Mg2CdGeO4 (Cm)

Mg2CdGeO4 was derived from Mg2SnGeO4 (Cm; itself made from SnO by substitution) by replacing Sn by Cd.

r2SCAN: meta-GGA DFT (VASP), gave the structure
HSE06@PBE: hybrid DFT (GPAW), at the r2SCAN geometry
PBEsol: plane-wave DFT (VASP), relaxed for itself
PBEsol+D3(BJ): plane-wave DFT (GPAW), at the r2SCAN geometry

Computing times, on virtual CPUs of a shared Intel Xeon server
Method | k-points | One run
r2SCAN (VASP) | 9×9×3 | not given
r2SCAN (GPAW) | 9×9×3 | 4.7 min on 8 CPUs
PBEsol (VASP) | 9×9×3 | not given
PBEsol+D3(BJ) (GPAW) | 9×9×3 | 4.2 min on 2 CPUs
HSE06@PBE (GPAW) | 5×5×2 | 2.8 min on 4 CPUs
One run is the wall time to compute the 8-atom cell from scratch, at fixed geometry with those k-points, plus any analysis of its bands, orbitals and charges, which differs between methods.

A machine-learned potential finds that this structure, once disturbed, distorts and gains at least 160 meV per atom.

Monoclinic, Cm (No. 8), with a = 4.354 Å, b = 4.233 Å, c = 10.974 Å, β = 91.1°
O 2a (0.233, 0, 0.9751), 2a (0.739, 0, 0.4830), 2a (0.756, 0, 0.8144), 2a (0.230, 0, 0.2867)
Mg 2a (0.238, 0, 0.4678), 2a (0.728, 0, 0.2783)
Ge 2a (0.818, 0, 0.0121)
Cd 2a (0.257, 0, 0.7656)

Mg has 5 O at 1.99 to 2.25 Å; Cd has 5 O at 2.18 to 2.30 Å; Ge has 4 O at 1.86 to 2.19 Å.

Property | Method and value
Band gap (eV) | r2SCAN gives 0.49, HSE06@PBE gives 0.90, PBEsol gives 0.26, PBEsol+D3(BJ) gives 0.29
Formation energy (eV/atom) | r2SCAN gives −1.784, PBEsol gives −1.672
Volume per atom (Å³) | r2SCAN gives 12.64, PBEsol gives 12.63
Harmonic-mean electron mass (m_e) | r2SCAN gives 0.496

In r2SCAN the gap is indirect; the valence edge is mainly O p. TASK in the program GPAW has no result, as it didn't converge within the allowed steps. The machine-learned potential MACE-MPA-0 has no result, as it relaxes the crystal to another structure.